Relaxed structures: CoAuSn8

In CoAuSn8, every Au atom was replaced by Ni, Cu or Ag. Each began in the structure of CoAuSn8, and the atoms and the lattice relaxed within its symmetry.

CoAuSn8 (C222), relaxed in optB86b-vdW (VASP):
{"group": "C222", "cell": {"a": 6.461, "b": 11.503, "c": 6.419}, "sites": [["Au", "2c", 0, 0.5, 0.5], ["Co", "2a", 0, 0, 0], ["Sn", "8l", 0.1539, 0.1278, 0.6821], ["Sn", "8l", 0.1831, 0.3773, 0.1551]]}

CoAuSn8 (C222), relaxed in vdW-DF-cx (SIESTA):
{"group": "C222", "cell": {"a": 6.487, "b": 11.522, "c": 6.443}, "sites": [["Au", "2c", 0, 0.5, 0.5], ["Co", "2a", 0, 0, 0], ["Sn", "8l", 0.1534, 0.1286, 0.6814], ["Sn", "8l", 0.1834, 0.3769, 0.1543]]}

CoNiSn8 (C222), relaxed in PBEsol (GPAW):
{"group": "C222", "cell": {"a": 6.223, "b": 11.352, "c": 6.16}, "sites": [["Co", "2a", 0, 0, 0], ["Ni", "2c", 0, 0.5, 0.5], ["Sn", "8l", 0.175, 0.1247, 0.6791], ["Sn", "8l", 0.1798, 0.3767, 0.1762]]}

CoNiSn8 (C222), relaxed in optB86b-vdW (VASP):
{"group": "C222", "cell": {"a": 6.291, "b": 11.511, "c": 6.212}, "sites": [["Co", "2a", 0, 0, 0], ["Ni", "2c", 0, 0.5, 0.5], ["Sn", "8l", 0.1756, 0.1246, 0.68], ["Sn", "8l", 0.1806, 0.3767, 0.1768]]}

CoNiSn8 (C222), relaxed in vdW-DF-cx (SIESTA):
{"group": "C222", "cell": {"a": 6.308, "b": 11.663, "c": 6.153}, "sites": [["Co", "2a", 0, 0, 0], ["Ni", "2c", 0, 0.5, 0.5], ["Sn", "8l", 0.1785, 0.1258, 0.6817], ["Sn", "8l", 0.1833, 0.3754, 0.179]]}

CoCuSn8 (C222), relaxed in optB86b-vdW (VASP):
{"group": "C222", "cell": {"a": 6.37, "b": 11.545, "c": 6.292}, "sites": [["Co", "2a", 0, 0, 0], ["Cu", "2c", 0, 0.5, 0.5], ["Sn", "8l", 0.1668, 0.1261, 0.681], ["Sn", "8l", 0.1826, 0.3774, 0.1692]]}

CoCuSn8 (C222), relaxed in vdW-DF-cx (SIESTA):
{"group": "C222", "cell": {"a": 6.387, "b": 11.588, "c": 6.298}, "sites": [["Co", "2a", 0, 0, 0], ["Cu", "2c", 0, 0.5, 0.5], ["Sn", "8l", 0.1671, 0.1269, 0.6806], ["Sn", "8l", 0.1833, 0.3768, 0.1694]]}

CoAgSn8 (C222), relaxed in optB86b-vdW (VASP):
{"group": "C222", "cell": {"a": 6.484, "b": 11.521, "c": 6.424}, "sites": [["Ag", "2c", 0, 0.5, 0.5], ["Co", "2a", 0, 0, 0], ["Sn", "8l", 0.1533, 0.128, 0.6842], ["Sn", "8l", 0.1848, 0.3773, 0.1563]]}

CoAgSn8 (C222), relaxed in vdW-DF-cx (SIESTA):
{"group": "C222", "cell": {"a": 6.52, "b": 11.541, "c": 6.446}, "sites": [["Ag", "2c", 0, 0.5, 0.5], ["Co", "2a", 0, 0, 0], ["Sn", "8l", 0.1528, 0.1288, 0.6836], ["Sn", "8l", 0.1853, 0.3769, 0.1558]]}

CoCuSn8 (C222), held on the lattice of CoAuSn8, relaxed in PBEsol (GPAW):
{"group": "C222", "cell": {"a": 6.404, "b": 11.354, "c": 6.355}, "sites": [["Co", "2a", 0, 0, 0], ["Cu", "2c", 0, 0.5, 0.5], ["Sn", "8l", 0.1641, 0.1253, 0.6807], ["Sn", "8l", 0.1816, 0.3785, 0.1672]]}

CoCuSn8 (C222), held on the lattice of CoAuSn8, relaxed in optB86b-vdW (VASP):
{"group": "C222", "cell": {"a": 6.46, "b": 11.504, "c": 6.42}, "sites": [["Co", "2a", 0, 0, 0], ["Cu", "2c", 0, 0.5, 0.5], ["Sn", "8l", 0.1642, 0.1252, 0.6811], ["Sn", "8l", 0.1824, 0.3787, 0.1672]]}

CoCuSn8 (C222), held on the lattice of CoAuSn8, relaxed in vdW-DF-cx (SIESTA):
{"group": "C222", "cell": {"a": 6.487, "b": 11.523, "c": 6.443}, "sites": [["Co", "2a", 0, 0, 0], ["Cu", "2c", 0, 0.5, 0.5], ["Sn", "8l", 0.164, 0.126, 0.6803], ["Sn", "8l", 0.1827, 0.3784, 0.1667]]}
